Computed properties of Zr2Ti2B3 (C2/m)

Zr2Ti2B3 was built from Zr2Ti2C3 (C2/m) by replacing C by B.

Method
The geometry is from r2SCAN (VASP, 520 eV cutoff) under symmetry constraints. Single-point runs followed with RPA@r2SCAN (VASP). Values from PBEsol (VASP) follow a separate relaxation.

Computing times, on virtual CPUs of a shared Intel Xeon server
Method | k-points | One run
r2SCAN (VASP) | 13×13×8 | not given
PBEsol (VASP) | 13×13×8 | not given
RPA@r2SCAN (VASP) | n/a | not given
PBEsol+DMFT (w2dynamics) | 10×6×10 | 6.8 min on 8 CPUs
One run is the wall time to compute the 7-atom cell from scratch, at fixed geometry with those k-points, plus any analysis of its bands, orbitals and charges, which differs between methods. The RPA's time for a cell covers about twenty starts of its program, on the primitive cell and several k-meshes, which count as one run. DMFT's k-points and times are for primitive cells, which can have fewer atoms, and one run covers its bands and all the iterations of its loop.

The RPA's numerical error is about 5 meV per atom in a crystal with a clear gap and 15 in one without, or at times three times that, so it doesn't resolve smaller differences. The density of states is a broadened average over interpolated bands, and can be 20% or more from the value at the Fermi level itself.

Properties
Property | Method and value
Formation energy (eV/atom) | r2SCAN gives −0.385, PBEsol gives −0.332, RPA@r2SCAN gives −0.344
Volume per atom (Å³) | r2SCAN gives 14.96, PBEsol gives 14.41
Density of states at E_F (states/eV per atom) | r2SCAN gives 0.82, PBEsol gives 0.83

It has no band gap in r2SCAN, and the states at the Fermi level are mainly Ti d, Zr d and B p. Dynamical mean-field theory (PBEsol+DMFT in w2dynamics; U = 3.7 eV and J = 0.57 eV on Ti d) describes the paramagnet at 600 K. Such results depend on U and J. The paramagnet is a Fermi liquid. It has a mass enhancement of 1.1 and no large unscreened d moment.

Stability
At 0 K, the machine-learned potential PET-OMat-S finds no imaginary vibration in a supercell of 56 atoms.

Structure
The crystal is monoclinic (C2/m). Its primitive cell in JSON:
{"lattice_angstrom": [[-1.2974, -1.7088, -5.3784], [-1.2974, 1.7088, -5.3784], [5.6816, 0.0, -0.0696]], "species": ["B", "B", "B", "Ti", "Ti", "Zr", "Zr"], "fractional": [[0.0, 0.0, 0.0], [0.2511, 0.2511, 0.7338], [0.7489, 0.7489, 0.2662], [0.1374, 0.1374, 0.3597], [0.8626, 0.8626, 0.6403], [0.3781, 0.3781, 0.1406], [0.6219, 0.6219, 0.8594]]}